Relaxed structures: InP

One point defect at a time was put into InP: In vacancy; In-on-P antisite. The perfect cell has 32 atoms. Its lattice was held, and the atoms relaxed.

InP (Fm-3m), relaxed in PBEsol (GPAW):
{"group": "Fm-3m", "cell": {"a": 5.448}, "sites": [["In", "4a", 0, 0, 0], ["P", "4b", 0, 0, 0.5]]}

A neutral In vacancy in InP (Fm-3m), 32-atom cell, relaxed in PBEsol (GPAW):
{"group": "Im-3m", "cell": {"a": 10.897}, "sites": [["In", "6b", 0, 0, 0.5], ["In", "24h", 0, 0.2482, 0.2482], ["P", "8c", 0.25, 0.25, 0.25], ["P", "12d", 0, 0.25, 0.5], ["P", "12e", 0, 0, 0.2628]]}

A neutral In-on-P antisite in InP (Fm-3m), 32-atom cell, relaxed in PBEsol (GPAW):
{"group": "Im-3m", "cell": {"a": 10.897}, "sites": [["In", "2a", 0, 0, 0], ["In", "8c", 0.25, 0.25, 0.25], ["In", "12d", 0, 0.25, 0.5], ["In", "12e", 0, 0, 0.2661], ["P", "6b", 0, 0, 0.5], ["P", "24h", 0, 0.2491, 0.2491]]}
